Crystal record: Sr4ZrSn3O12 (P4/m)

Sr4ZrSn3O12 was built from SrTiO3 (I4/mcm) by replacing Ti by Sn, then replacing 25% of the Sn by Zr in an ordered pattern.

How was it computed?
We optimised the atoms and lattice with plane-wave PBE in our DFT code, keeping the symmetry. We then ran the hybrid PBE0@PBE (GPAW) on the result. For comparison we relaxed it with the machine-learned potential SevenNet-0+D3(BJ).

Computing times, on virtual CPUs of a shared Intel Xeon (Granite Rapids) server
Method | k-points | One run
PBE (our DFT code) | 4×4×3 | 26 s on 1 CPU
PBE0@PBE (GPAW) | 2×2×2 | not given
SevenNet-0+D3(BJ) | n/a | under 1 s on 1 CPU
One run is the wall time to compute the 20-atom cell from scratch, at fixed geometry with those k-points, plus any analysis of its bands, orbitals and charges, which differs between methods.

A machine-learned potential finds that this structure, once disturbed, distorts and gains at least 5 meV per atom.

Where are the atoms?
Tetragonal, P4/m (No. 83), with a = 5.762 Å, c = 8.327 Å
O 4k (0.306, 0.194, 1/2), 4j (0.198, 0.304, 0), 2g (0, 0, 0.251), 2h (1/2, 1/2, 0.251)
Zr 1a (0, 0, 0)
Sn 1d (1/2, 1/2, 1/2), 1b (0, 0, 1/2), 1c (1/2, 1/2, 0)
Sr 4i (0, 1/2, 0.251)

Sr has 8 O at 2.61 to 2.88 Å; Zr has 6 O at 2.09 Å; Sn has 6 O at 2.07 to 2.09 Å.

What does the calculation predict?
Property | PBE | PBE0@PBE | SevenNet-0+D3(BJ)
Band gap (eV) | 2.66 | 4.98 | n/a
Formation energy (eV/atom) | −2.470 | n/a | −2.639
Volume per atom (Å³) | 13.82 | n/a | 13.66
Harmonic-mean electron mass (m_e) | 0.403 | n/a | n/a

In PBE the gap is nearly direct in this ordered cell; the valence edge is mainly O p; the conduction edge is mainly Sn s and O p.

What is known of its stability?
At 0 K, PBE finds it unstable, with imaginary vibration at the zone centre (down to 87i cm⁻¹).